Computed properties of VMoNbO6 (Cm)

This crystal was modelled from VTiNbO6 (Cm; itself made from TiO2 by substitution) by replacing Ti by Mo.

Method
Structure relaxed by PBE in the program VASP. Relaxed separately: the machine-learned potential PET-OMat-S.

Computing times, on virtual CPUs of a shared server
Method | k-points | One run
PBE (VASP) | 10×7×10 | 12 min on 16 CPUs
PET-OMat-S | n/a | under 1 s on 1 CPU
One run is the wall time to compute the 9-atom cell from scratch, at fixed geometry with those k-points, plus any analysis of its bands, orbitals and charges, which differs between methods.

The density of states is a broadened average over interpolated bands, and can be 20% or more from the value at the Fermi level itself. The orbitals' densities at the program's own Fermi level add up to more than the PBE density of states. Two such values in three are over 10% too low, and some by half. PBE often misses the gap of magnetic compounds like this one. The spins were started parallel, and another order may lie lower.

Structure
data_VMoNbO6
_symmetry_space_group_name_H-M 'Cm'
_symmetry_Int_Tables_number 8
_cell_length_a 14.422
_cell_length_b 3.11
_cell_length_c 4.846
_cell_angle_alpha 90
_cell_angle_beta 91.67
_cell_angle_gamma 90
loop_
_atom_site_label
_atom_site_fract_x
_atom_site_fract_y
_atom_site_fract_z
O1 0.4341 0 0.6893
O2 0.7743 0 0.8109
O3 0.098 0 0.8089
O4 0.9028 0 0.1843
O5 0.2235 0 0.2053
O6 0.5651 0 0.3114
Mo1 0.9928 0 0.4922
V1 0.3481 0 0.9803
Nb1 0.6613 0 0.0173

Properties
Formation energy (eV/atom): PBE gives −2.232
Spin moment per atom (μB): PBE gives 0.44
Volume per atom (Å³): PBE gives 12.07, PET-OMat-S gives 12.50
Density of states at E_F (states/eV per atom): PBE gives 0.29

It has no band gap in PBE, and the states at the Fermi level are mainly V d and Mo d.

Stability
At 0 K, PET-OMat-S finds it unstable, with imaginary vibration at the zone centre (down to 228i cm⁻¹).